Relaxed structures: InAlPSb

Films of InAlPSb with (11-20) faces were cut to different thicknesses. Each has the bulk's composition, and bare surfaces. Indices refer to the conventional cell of the ordered crystal (P3m1). The in-plane lattice was held at the bulk's, and all atoms relaxed.

The (11-20) surface of InAlPSb (P3m1), 4.3 Å film, relaxed in PBE (VASP):
8
Lattice="7.1365 0 0 0 7.3679 0 0 0 15.1267" pbc="T T F"
Sb 1.125 3.809 5.922
P 4.507 6.01 6.685
Al 3.474 3.985 7.195
In 6.95 5.844 7.359
In 6.95 2.16 7.768
Al 3.474 0.301 7.931
P 4.507 2.326 8.441
Sb 1.125 0.125 9.205

The (11-20) surface of InAlPSb (P3m1), 6.4 Å film, relaxed in PBE (VASP):
12
Lattice="7.1365 0 0 0 7.3679 0 0 0 17.2535" pbc="T T F"
Sb 1.074 3.429 6.02
P 4.383 6.193 6.557
In 6.89 5.786 6.761
Al 3.466 4.09 7.072
Sb 1.104 0.08 8.627
P 4.45 2.482 8.627
In 7.121 2.71 8.627
Al 3.866 7.307 8.627
Al 3.466 4.09 10.182
In 6.89 5.786 10.493
P 4.383 6.193 10.696
Sb 1.074 3.429 11.234

The (11-20) surface of InAlPSb (P3m1), 8.5 Å film, relaxed in PBE (VASP):
16
Lattice="7.1365 0 0 0 7.3679 0 0 0 19.3802" pbc="T T F"
Sb 1.089 3.529 5.832
P 4.382 6.134 6.756
In 6.887 5.723 6.937
Al 3.359 4.062 7.199
In 7.052 2.594 8.287
P 4.436 2.456 8.622
Al 3.828 -0.001 8.708
Sb 1.077 0.062 8.736
Sb 1.077 3.746 10.645
Al 3.828 3.683 10.673
P 4.436 6.14 10.758
In 7.052 6.278 11.093
Al 3.359 0.378 12.182
In 6.887 2.039 12.443
P 4.382 2.45 12.625
Sb 1.089 7.213 13.548
